Relaxed structures from a DFT study of interstitial Ni in LiNbO3 (R3c)

They can include metastable forms and reference structures, such as a clean host or a free molecule. Learned potentials proposed many of the starting structures, and made any amorphous part.

A periodic cell (Li16Nb16NiO48, charge +1, atomic moments summing to 1 μB), relaxed in r2SCAN:
81
Lattice="-5.1376 -8.8986 0 -10.2753 0 0 -5.1376 -2.9662 -9.2559" pbc="T T T"
Li -12.837 -7.411 -9.252
Li -7.726 -7.406 -9.251
Nb -17.886 -10.363 -8.615
Nb -12.874 -10.36 -8.584
Nb -15.425 -5.973 -8.575
Nb -10.277 -5.929 -8.446
O -9.374 -10.516 -7.765
O -14.532 -10.571 -7.681
O -12.182 -8.852 -7.67
O -17.287 -8.835 -7.663
O -14.424 -7.309 -7.671
O -6.806 -6.117 -7.658
O -14.714 -4.416 -7.721
O -6.744 -2.874 -7.727
O -11.853 -2.837 -7.67
O -9.29 -7.311 -7.621
O -11.969 -6.107 -7.628
O -9.573 -4.389 -7.624
Li -10.29 -8.885 -6.959
Li -15.405 -8.908 -6.919
Li -7.695 -4.453 -6.942
Li -12.843 -4.444 -6.941
Nb -5.095 -2.892 -6.513
Nb -12.874 -7.422 -6.229
Nb -7.688 -7.439 -6.23
Nb -10.269 -2.947 -6.225
O -10.974 -10.299 -5.454
O -16.101 -10.312 -5.357
O -8.369 -5.87 -5.358
O -11.275 -4.323 -5.363
O -13.752 -3.14 -5.411
O -13.853 -8.787 -5.349
O -8.687 -8.793 -5.339
O -16.301 -7.593 -5.335
O -11.183 -7.592 -5.344
O -13.553 -5.887 -5.344
O -6.087 -4.243 -5.314
O -8.607 -3.127 -5.332
Li -17.956 -10.383 -4.659
Li -12.859 -10.368 -4.665
Li -15.42 -5.934 -4.654
Li -10.278 -5.922 -4.66
Nb -10.296 -8.869 -3.956
Nb -12.822 -4.452 -3.955
Nb -7.701 -4.49 -3.962
Ni -5.167 -2.953 -4.013
Nb -15.417 -8.903 -3.905
O -11.95 -9.099 -3.057
O -6.837 -9.101 -3.05
O -11.844 -5.812 -3.056
O -4.225 -1.466 -3.057
O -14.733 -7.365 -3.027
O -9.589 -7.388 -3.038
O -6.713 -5.808 -3.026
O -9.384 -4.629 -3.037
O -4.269 -4.589 -3.041
O -12.181 -2.916 -3.045
O -6.943 -2.913 -3.038
O -9.284 -1.372 -3.036
Li -12.842 -7.418 -2.336
Li -7.696 -7.435 -2.319
Li -10.275 -2.961 -2.33
Li -5.155 -2.983 -1.812
Nb -10.263 -5.897 -1.658
Nb -5.136 -5.933 -1.596
Nb -7.707 -1.495 -1.607
Nb -2.581 -1.497 -1.61
O -8.412 -8.846 -0.765
O -11.269 -7.297 -0.751
O -13.723 -6.094 -0.751
O -8.705 -2.87 -0.756
O -13.514 -8.848 -0.746
O -6.138 -7.298 -0.739
O -8.605 -6.116 -0.738
O -10.981 -4.401 -0.727
O -5.805 -4.403 -0.667
O -3.579 -2.835 -0.675
O -11.189 -1.681 -0.74
O -6.048 -1.684 -0.666
Li -15.41 -8.904 -0.183
Li -5.128 -0.014 -0.01

A periodic cell (Li16Nb16NiO48), relaxed in r2SCAN:
81
Lattice="-5.1376 -8.8986 0 -10.2753 0 0 -5.1376 -2.9662 -9.2559" pbc="T T T"
Nb -17.989 -10.402 -8.63
Nb -15.387 -5.907 -8.565
Nb -10.306 -5.852 -8.591
Nb -12.835 -10.359 -8.527
O -9.347 -7.3 -7.751
O -9.374 -10.557 -7.711
O -14.527 -10.52 -7.678
O -17.259 -8.854 -7.749
O -12.152 -8.81 -7.674
O -14.419 -7.274 -7.676
O -11.962 -6.074 -7.698
O -6.812 -6.101 -7.718
O -14.719 -4.375 -7.676
O -9.569 -4.364 -7.683
O -11.839 -2.835 -7.697
O -6.717 -2.834 -7.667
Li -10.295 -8.9 -6.955
Li -7.684 -4.447 -6.977
Li -15.413 -8.861 -6.943
Li -12.839 -4.433 -6.934
Nb -7.788 -7.483 -6.468
Nb -10.298 -2.915 -6.263
Nb -12.834 -7.392 -6.249
Nb -5.122 -2.923 -6.245
O -8.754 -8.813 -5.466
O -8.501 -5.821 -5.466
O -10.969 -10.296 -5.377
O -13.822 -8.737 -5.357
O -16.29 -7.678 -5.408
O -11.163 -7.561 -5.369
O -13.489 -5.826 -5.383
O -11.253 -4.303 -5.378
O -6.119 -4.282 -5.375
O -13.726 -3.114 -5.356
O -8.601 -3.035 -5.37
O -16.117 -10.324 -5.346
Li -10.31 -5.904 -4.661
Li -15.251 -5.775 -4.65
Li -12.834 -10.306 -4.621
Li -7.717 -10.343 -4.642
Ni -7.231 -6.628 -4.374
Nb -7.794 -4.348 -4.02
Nb -10.249 -8.866 -3.949
Nb -15.43 -8.828 -3.942
Nb -12.803 -4.408 -3.927
O -11.931 -9.035 -3.076
O -14.732 -7.3 -3.053
O -9.534 -7.333 -3.072
O -11.831 -5.796 -3.064
O -9.407 -4.587 -3.055
O -4.202 -4.602 -3.057
O -7.006 -2.842 -3.054
O -9.283 -1.316 -3.056
O -4.133 -1.334 -3.063
O -6.831 -9.036 -3.035
O -12.132 -2.874 -3.04
O -6.698 -5.673 -2.884
Li -5.141 -2.953 -2.358
Li -12.844 -7.39 -2.345
Li -10.265 -2.916 -2.311
Li -7.729 -7.464 -2.088
Nb -7.705 -1.483 -1.679
Nb -10.261 -5.911 -1.627
Nb -5.136 -5.892 -1.585
Nb -2.559 -1.46 -1.617
O -13.52 -8.814 -0.772
O -11.243 -7.294 -0.772
O -13.695 -6.085 -0.753
O -8.697 -2.819 -0.751
O -3.556 -2.82 -0.753
O -8.377 -8.811 -0.725
O -6.114 -7.276 -0.7
O -8.593 -6.102 -0.727
O -10.94 -4.376 -0.746
O -5.812 -4.336 -0.744
O -11.162 -1.637 -0.735
O -6.027 -1.616 -0.74
Li -12.829 -4.427 -0.125
Li -15.401 -8.879 -0.012
Li -10.263 -8.861 -0.019
Li -7.695 -4.428 -0.033

A periodic cell (Li38Nb38NiO114, charge +2, atomic moments summing to 1.9 μB), relaxed in r2SCAN:
191
Lattice="7.7065 10.3818 4.6279 12.8441 -1.4831 -4.6279 -5.1376 11.8649 -4.6279" pbc="T T T"
Li 7.708 10.378 -9.243
O 8.389 8.959 -7.678
O 6.135 10.509 -7.678
O 8.612 11.696 -7.666
Li 5.152 8.901 -6.952
Li 10.266 8.898 -6.934
Li 7.702 13.356 -6.932
Nb 7.73 10.407 -6.253
Nb 10.277 5.921 -6.231
Nb 2.575 10.405 -6.224
Nb 10.271 14.832 -6.233
O 12.191 3.038 -5.362
O 6.834 5.752 -5.351
O 11.962 5.757 -5.36
O 4.468 7.473 -5.371
O 9.6 7.471 -5.355
O 1.573 9.03 -5.371
O 6.721 9.02 -5.364
O 11.849 9.019 -5.364
O -0.892 10.209 -5.366
O 4.256 10.223 -5.365
O 9.386 10.199 -5.355
O 1.882 11.94 -5.35
O 7.031 11.923 -5.361
O 12.161 11.92 -5.358
O 9.29 13.481 -5.359
O 6.821 14.647 -5.365
O 11.954 14.658 -5.374
O 9.292 4.564 -5.349
O 4.145 13.466 -5.349
O 9.61 16.369 -5.317
O 11.848 17.933 -5.318
Li 2.571 7.417 -4.871
Li 12.838 7.421 -4.668
Li 10.269 2.951 -4.625
Li 7.728 7.405 -4.633
Li 0.003 11.888 -4.633
Li 5.14 11.875 -4.616
Li 10.274 11.868 -4.614
Li 7.714 16.315 -4.622
Li 12.844 16.319 -4.622
Nb 5.211 8.916 -3.974
Nb -0.05 8.954 -3.974
Nb 10.269 0.001 -3.919
Nb 7.713 4.448 -3.911
Nb 12.816 4.409 -3.95
Nb 10.287 8.879 -3.928
Nb -2.555 13.367 -3.929
Nb 2.57 13.354 -3.911
Nb 7.702 13.353 -3.912
Nb 12.852 13.354 -3.919
Nb 15.413 17.789 -3.912
Nb 10.277 17.798 -3.837
O 10.959 1.55 -3.056
O 13.842 3.092 -3.051
O 3.301 5.975 -3.109
O 13.651 5.969 -3.061
O 0.957 7.505 -3.109
O 11.294 7.517 -3.062
O 13.741 8.717 -3.051
O 3.453 8.771 -3.109
O 8.704 11.988 -3.05
O 13.849 11.982 -3.057
O -1.878 14.919 -3.062
O 3.455 17.613 -3.057
O 8.595 -0.173 -3.047
O 5.824 1.547 -3.039
O 3.561 3.084 -3.045
O 8.711 3.087 -3.041
O 6.036 4.268 -3.037
O 11.182 4.291 -3.037
O 8.389 5.994 -3.035
O 6.117 7.54 -3.04
O -1.677 8.726 -3.046
O 8.602 8.715 -3.047
O 0.69 10.426 -3.04
O 5.828 10.438 -3.045
O 10.963 10.426 -3.038
O 16.11 10.419 -3.036
O -1.569 11.99 -3.047
O 3.566 11.991 -3.038
O 0.894 13.167 -3.035
O 6.028 13.167 -3.039
O 11.174 13.165 -3.05
O 16.302 13.162 -3.041
O 3.251 14.898 -3.041
O 8.385 14.892 -3.043
O 13.537 14.892 -3.046
O 0.971 16.437 -3.037
O 6.131 16.428 -3.046
O 11.267 16.421 -3.013
O 16.412 16.433 -3.04
O 8.59 17.63 -3.013
O 13.74 17.613 -3.043
O 10.976 19.343 -3.013
Li 7.709 1.491 -2.304
Li -0.027 5.923 -2.323
Li 5.163 5.913 -2.321
Li 10.279 5.934 -2.297
Li 2.578 10.417 -2.324
Li 7.714 10.393 -2.306
Li 12.856 10.386 -2.304
Li 0.001 14.832 -2.296
Li 5.134 14.828 -2.304
Li 10.273 14.821 -2.323
Li 15.421 14.828 -2.304
Li 7.702 19.29 -2.324
Nb 2.571 7.418 -1.955
Li 15.408 5.935 -1.837
Nb 0.008 2.941 -1.62
Nb 5.151 2.972 -1.603
Nb 10.274 2.954 -1.597
Nb 7.727 7.433 -1.62
Nb 12.85 7.423 -1.605
Nb 17.986 7.408 -1.605
Nb 10.289 11.835 -1.625
Nb -0.023 11.874 -1.62
Nb 5.13 11.872 -1.603
Nb 15.407 11.874 -1.597
Nb 2.583 16.317 -1.597
Nb 7.687 16.306 -1.595
Nb 12.865 16.3 -1.596
Nb 5.108 20.77 -1.626
O 1.892 0.063 -0.729
O 4.148 1.611 -0.727
O 1.682 2.785 -0.736
O 6.819 2.799 -0.721
O 4.451 4.515 -0.734
O 9.601 4.509 -0.738
O 1.633 6.115 -0.724
O 6.69 6.071 -0.735
O 11.857 6.052 -0.745
O 9.381 7.241 -0.73
O 14.512 7.227 -0.69
O 4.167 7.257 -0.724
O 1.911 8.88 -0.723
O 12.171 8.947 -0.731
O 7.025 8.962 -0.737
O 17.297 8.954 -0.746
O 4.143 10.496 -0.734
O 9.279 10.505 -0.728
O 14.415 10.502 -0.737
O 19.564 10.503 -0.73
O 1.677 11.657 -0.735
O 6.811 11.685 -0.728
O 11.951 11.683 -0.733
O 17.09 11.681 -0.737
O 4.447 13.403 -0.721
O 9.592 13.403 -0.737
O 14.731 13.409 -0.721
O 6.704 14.939 -0.722
O 11.866 14.936 -0.736
O 1.574 14.957 -0.738
O 4.25 16.137 -0.721
O 9.379 16.127 -0.743
O 1.891 17.863 -0.737
O 7.005 17.854 -0.737
O 4.144 19.407 -0.734
O 1.665 20.584 -0.732
Li 2.572 4.443 -0.041
Li 7.728 4.452 0.002
Li 5.147 8.906 -0.04
Li 10.281 8.902 0.014
Li 15.413 8.896 0.006
Li 7.69 13.339 -0.004
Li 12.854 13.344 0.011
Li 2.561 13.365 0.002
Li 5.131 17.795 0.012
Ni 2.571 7.416 0.56
Nb 5.19 5.927 0.678
Nb 10.28 5.925 0.709
Nb 2.551 10.429 0.678
Nb 7.684 10.383 0.699
Nb 12.854 10.385 0.716
Nb 5.135 14.827 0.717
Nb 10.256 14.762 0.656
O 3.421 5.869 1.564
O 5.819 7.474 1.576
O 10.954 7.473 1.579
O 3.485 8.925 1.564
O 8.688 9.026 1.588
O 13.844 9.025 1.585
O 6.002 10.193 1.565
O 11.169 10.202 1.577
O 8.385 11.925 1.58
O 6.135 13.47 1.594
O 8.611 14.664 1.588
O 5.818 16.371 1.592
Li 7.707 7.407 2.324
Li 5.141 11.863 2.332
Li 10.284 11.856 2.321

A periodic cell (Li38Nb38NiO114, charge +4), relaxed in r2SCAN:
191
Lattice="7.7065 10.3818 4.6279 12.8441 -1.4831 -4.6279 -5.1376 11.8649 -4.6279" pbc="T T T"
Li 7.71 10.378 -9.242
O 8.387 8.961 -7.689
O 6.138 10.514 -7.686
O 8.622 11.703 -7.671
Li 5.137 8.908 -6.992
Li 10.249 8.891 -6.95
Li 7.683 13.351 -6.942
Nb 7.749 10.426 -6.279
Nb 10.281 5.908 -6.24
Nb 2.564 10.414 -6.235
Nb 10.238 14.821 -6.239
O 12.243 3.06 -5.384
O 6.835 5.747 -5.357
O 11.974 5.736 -5.378
O 4.473 7.475 -5.375
O 9.603 7.46 -5.36
O 1.562 9.035 -5.375
O 6.738 9.018 -5.366
O 11.841 9.005 -5.377
O -0.906 10.224 -5.367
O 4.247 10.214 -5.372
O 9.391 10.189 -5.365
O 1.879 11.946 -5.356
O 7.034 11.921 -5.369
O 12.159 11.907 -5.366
O 4.139 13.468 -5.353
O 9.296 13.477 -5.36
O 6.823 14.634 -5.375
O 11.936 14.661 -5.398
O 9.299 4.556 -5.349
O 9.598 16.37 -5.34
O 11.849 17.923 -5.34
Li 2.566 7.414 -5.187
Li 7.741 7.386 -4.658
Li 12.816 7.394 -4.678
Li 0.005 11.91 -4.657
Li 10.265 2.928 -4.648
Li 5.128 11.878 -4.629
Li 10.269 11.861 -4.614
Li 7.708 16.318 -4.634
Li 12.839 16.313 -4.637
Nb 12.796 4.376 -3.974
Nb 5.262 8.933 -4.024
Nb 10.297 8.857 -3.951
Nb -0.096 8.99 -4.024
Nb -2.549 13.386 -3.951
Nb 10.26 -0.003 -3.931
Nb 7.724 4.442 -3.922
Nb 7.685 13.35 -3.908
Nb 2.562 13.369 -3.921
Nb 12.848 13.358 -3.931
Nb 10.273 17.796 -3.867
Nb 15.416 17.778 -3.908
O 8.591 -0.179 -3.057
O 10.952 1.556 -3.078
O 3.564 3.081 -3.054
O 13.835 3.079 -3.062
O 13.78 5.946 -3.145
O 3.339 5.952 -3.095
O 0.914 7.478 -3.094
O 11.317 7.497 -3.091
O -1.685 8.72 -3.055
O 8.598 8.709 -3.062
O 13.729 8.724 -3.062
O 3.448 8.816 -3.093
O 5.823 10.445 -3.056
O -1.569 11.99 -3.062
O 3.572 12.009 -3.051
O 8.702 11.984 -3.06
O 13.851 11.981 -3.078
O 11.172 13.154 -3.058
O -1.879 14.95 -3.09
O 13.528 14.893 -3.057
O 6.131 16.429 -3.058
O 3.448 17.607 -3.075
O 5.824 1.546 -3.034
O 8.721 3.089 -3.047
O 6.043 4.248 -3.049
O 11.199 4.308 -3.028
O 8.374 5.996 -3.034
O 6.086 7.545 -3.038
O 0.695 10.398 -3.038
O 10.959 10.408 -3.044
O 16.112 10.392 -3.028
O 16.293 13.148 -3.047
O 0.892 13.154 -3.035
O 6.02 13.17 -3.035
O 3.238 14.906 -3.043
O 8.382 14.887 -3.05
O 0.937 16.443 -3.022
O 11.261 16.432 -3.015
O 16.407 16.428 -3.035
O 8.597 17.623 -3.016
O 13.738 17.614 -3.048
O 10.961 19.333 -3.016
Li -0.099 5.894 -2.393
Li 5.22 5.867 -2.392
Li 2.583 10.486 -2.397
Li 10.279 14.823 -2.363
Li 7.694 19.276 -2.364
Li 7.711 1.494 -2.313
Li 10.278 5.935 -2.295
Li 7.71 10.406 -2.322
Li 12.857 10.398 -2.314
Li -0.009 14.832 -2.295
Li 5.123 14.832 -2.314
Li 15.416 14.819 -2.316
Nb 2.568 7.415 -2.17
Li 15.408 5.932 -1.873
Nb 10.292 11.802 -1.651
Nb 5.075 20.776 -1.651
Nb 0.023 2.913 -1.649
Nb 10.272 2.944 -1.6
Nb 5.152 2.983 -1.611
Nb 12.852 7.45 -1.611
Nb 18.006 7.387 -1.612
Nb 7.738 7.463 -1.65
Nb -0.059 11.87 -1.649
Nb 5.112 11.869 -1.612
Nb 15.395 11.876 -1.598
Nb 2.586 16.321 -1.599
Nb 7.678 16.293 -1.607
Nb 12.872 16.299 -1.606
O 4.457 4.537 -0.751
O 9.607 4.512 -0.752
O 6.642 6.102 -0.756
O 11.865 6.059 -0.771
O 17.296 8.939 -0.77
O 4.115 10.491 -0.751
O 1.665 11.597 -0.756
O 17.084 11.668 -0.752
O 1.562 14.963 -0.751
O 1.892 0.072 -0.737
O 4.149 1.62 -0.73
O 1.692 2.786 -0.75
O 6.817 2.812 -0.72
O 9.367 7.243 -0.737
O 14.514 7.232 -0.713
O 12.159 8.938 -0.731
O 7.013 8.97 -0.749
O 9.264 10.499 -0.738
O 14.398 10.501 -0.747
O 19.569 10.51 -0.737
O 6.795 11.681 -0.733
O 11.943 11.676 -0.74
O 4.432 13.397 -0.72
O 9.577 13.382 -0.738
O 14.729 13.409 -0.726
O 6.694 14.935 -0.728
O 11.858 14.942 -0.744
O 4.246 16.133 -0.725
O 9.373 16.115 -0.748
O 1.895 17.873 -0.746
O 7.01 17.851 -0.744
O 4.138 19.412 -0.74
O 1.66 20.593 -0.733
O 1.749 6.178 -0.634
O 4.049 7.325 -0.634
O 1.905 8.742 -0.634
Li 2.601 4.436 -0.049
Li 7.741 4.464 -0.042
Li 5.13 8.934 -0.049
Li 10.273 8.903 0.015
Li 15.412 8.895 -0.01
Li 7.66 13.328 -0.03
Li 12.858 13.346 -0.001
Li 2.539 13.375 -0.019
Li 5.127 17.784 -0.002
Ni 2.568 7.415 0.48
Nb 10.24 14.703 0.604
Nb 5.224 5.928 0.654
Nb 10.279 5.92 0.697
Nb 7.659 10.38 0.677
Nb 12.855 10.395 0.72
Nb 2.526 10.458 0.653
Nb 5.119 14.816 0.707
O 3.372 5.994 1.483
O 3.398 8.821 1.482
O 5.97 10.18 1.537
O 5.829 7.477 1.565
O 10.942 7.474 1.57
O 8.671 9.033 1.584
O 13.837 9.024 1.579
O 11.163 10.199 1.568
O 8.379 11.927 1.565
O 6.142 13.478 1.594
O 8.627 14.684 1.591
O 5.794 16.37 1.578
Li 7.714 7.394 2.315
Li 10.292 11.846 2.306
Li 5.139 11.858 2.332

A periodic cell (Li38Nb38NiO114), relaxed in r2SCAN:
191
Lattice="7.7065 10.3818 4.6279 12.8441 -1.4831 -4.6279 -5.1376 11.8649 -4.6279" pbc="T T T"
Li 7.721 10.387 -9.237
O 8.39 8.96 -7.673
O 6.131 10.503 -7.669
O 8.597 11.708 -7.672
Li 5.138 8.907 -6.922
Li 10.28 8.918 -6.948
Li 7.7 13.363 -6.926
Nb 10.236 5.95 -6.263
Nb 2.569 10.378 -6.213
Nb 7.709 10.396 -6.234
Nb 10.253 14.818 -6.183
O 9.284 4.564 -5.366
O 6.825 5.759 -5.354
O 11.924 5.776 -5.358
O 9.574 7.478 -5.364
O 6.714 9.029 -5.368
O 11.843 9.011 -5.366
O 9.385 10.213 -5.361
O 6.816 14.644 -5.359
O 12.109 2.999 -5.327
O 4.453 7.459 -5.337
O 1.571 9.016 -5.345
O -0.89 10.203 -5.347
O 4.243 10.195 -5.34
O 1.875 11.921 -5.349
O 7.014 11.923 -5.349
O 12.162 11.902 -5.321
O 4.147 13.436 -5.342
O 9.27 13.44 -5.315
O 11.924 14.611 -5.272
O 9.573 16.371 -5.304
O 11.852 17.959 -5.306
Li 10.233 2.936 -4.607
Li 2.564 7.435 -4.57
Li 7.703 7.428 -4.61
Li 12.849 7.426 -4.619
Li 5.14 11.847 -4.6
Li -0.016 11.864 -4.601
Li 10.274 11.861 -4.604
Li 7.696 16.309 -4.609
Li 12.823 16.301 -4.638
Nb 12.721 4.483 -3.967
Nb 10.262 -0.01 -3.916
Nb 7.732 4.447 -3.916
Nb 0.019 8.886 -3.892
Nb 5.154 8.888 -3.909
Nb 10.275 8.902 -3.925
Nb 2.573 13.331 -3.896
Nb 7.701 13.335 -3.898
Nb 12.842 13.345 -3.898
Nb -2.562 13.408 -3.907
Nb 10.266 17.795 -3.884
Nb 15.407 17.813 -3.932
O 5.82 1.544 -3.057
O 6.044 4.257 -3.074
O 13.473 6.009 -3.058
O 6.183 7.526 -3.082
O 8.607 8.732 -3.05
O 1.023 16.467 -3.087
O 8.591 -0.186 -3.034
O 10.951 1.537 -3.042
O 3.517 3.139 -2.98
O 8.699 3.07 -3.037
O 13.857 3.189 -3.019
O 11.118 4.276 -3.021
O 3.234 5.929 -2.985
O 8.418 5.986 -3.045
O 11.253 7.542 -3.037
O 1.027 7.56 -3.019
O -1.681 8.721 -3.038
O 3.485 8.694 -3.02
O 13.735 8.72 -3.042
O 0.686 10.441 -3.036
O 5.828 10.432 -3.033
O 10.961 10.444 -3.037
O 16.105 10.438 -3.041
O -1.578 12.013 -3.045
O 3.557 11.96 -3.033
O 8.685 11.97 -3.024
O 13.849 11.966 -3.036
O 0.892 13.177 -3.03
O 6.013 13.167 -3.036
O 11.167 13.156 -3.019
O 16.3 13.17 -3.038
O -1.877 14.892 -2.967
O 3.258 14.876 -3.038
O 8.386 14.883 -3.034
O 13.54 14.885 -3.025
O 6.138 16.434 -3.038
O 11.266 16.433 -3.026
O 16.395 16.431 -3.048
O 3.48 17.635 -3.028
O 8.584 17.637 -3.021
O 13.738 17.622 -3.029
O 10.953 19.344 -3.021
Li 5.186 5.923 -2.353
Li 0.019 5.953 -2.372
Li 7.717 1.463 -2.3
Li 10.267 5.941 -2.269
Li 2.569 10.358 -2.295
Li 7.706 10.372 -2.29
Li 12.851 10.377 -2.306
Li 5.124 14.835 -2.299
Li 10.275 14.823 -2.345
Li 15.408 14.822 -2.301
Li 0.008 14.874 -2.31
Li 7.701 19.289 -2.274
Li 15.394 6.027 -2.162
Nb 5.199 2.928 -1.623
Nb 10.261 2.944 -1.576
Nb -0.055 2.953 -1.62
Nb 7.722 7.412 -1.602
Nb 12.837 7.406 -1.609
Nb 17.988 7.407 -1.612
Nb 10.285 11.844 -1.602
Nb -0.01 11.87 -1.603
Nb 5.139 11.861 -1.594
Nb 15.403 11.855 -1.602
Nb 2.515 16.325 -1.636
Nb 7.683 16.319 -1.609
Nb 12.865 16.323 -1.606
Nb 5.142 20.772 -1.579
Nb 2.666 7.393 -1.535
Li 2.636 4.294 -1.328
O 1.47 5.959 -0.892
O 4.493 7.329 -0.882
O 1.651 2.768 -0.756
O 4.522 4.518 -0.806
O 1.893 0.057 -0.713
O 4.15 1.627 -0.711
O 6.853 2.776 -0.727
O 9.591 4.488 -0.704
O 6.792 6.04 -0.72
O 11.855 6.046 -0.728
O 9.413 7.237 -0.735
O 14.514 7.231 -0.724
O 1.91 8.909 -0.701
O 7.054 8.967 -0.736
O 12.155 8.964 -0.727
O 17.306 8.961 -0.732
O 4.144 10.498 -0.72
O 9.295 10.494 -0.715
O 14.418 10.491 -0.721
O 19.555 10.484 -0.728
O 1.671 11.664 -0.729
O 6.815 11.683 -0.728
O 11.951 11.698 -0.711
O 17.088 11.675 -0.731
O 4.447 13.399 -0.723
O 9.572 13.402 -0.745
O 14.743 13.404 -0.731
O 6.716 14.95 -0.724
O 11.867 14.935 -0.738
O 1.555 14.956 -0.733
O 4.219 16.126 -0.738
O 9.387 16.159 -0.737
O 7.021 17.848 -0.707
O 1.869 17.864 -0.729
O 4.144 19.397 -0.72
O 1.688 20.589 -0.727
Li 7.703 4.446 0.039
Li 5.199 8.933 0.002
Li 10.274 8.893 0.028
Li 15.42 8.889 0.015
Li 2.553 13.345 0.006
Li 7.692 13.338 0.015
Li 12.874 13.347 0.006
Li 5.126 17.794 -0.006
Ni 2.486 5.737 0.598
Nb 5.108 5.995 0.627
Nb 10.27 14.829 0.608
Nb 10.276 5.947 0.717
Nb 2.573 10.386 0.718
Nb 7.711 10.376 0.719
Nb 12.835 10.355 0.707
Nb 5.107 14.854 0.69
O 5.822 7.523 1.551
O 10.971 7.475 1.593
O 3.548 9.019 1.61
O 8.705 9.017 1.594
O 13.83 9.017 1.599
O 6.029 10.222 1.581
O 11.166 10.207 1.596
O 8.385 11.928 1.58
O 6.128 13.483 1.576
O 8.641 14.643 1.609
O 5.821 16.376 1.577
O 3.682 5.824 1.945
Li 7.699 7.421 2.31
Li 5.127 11.863 2.324
Li 10.255 11.856 2.327
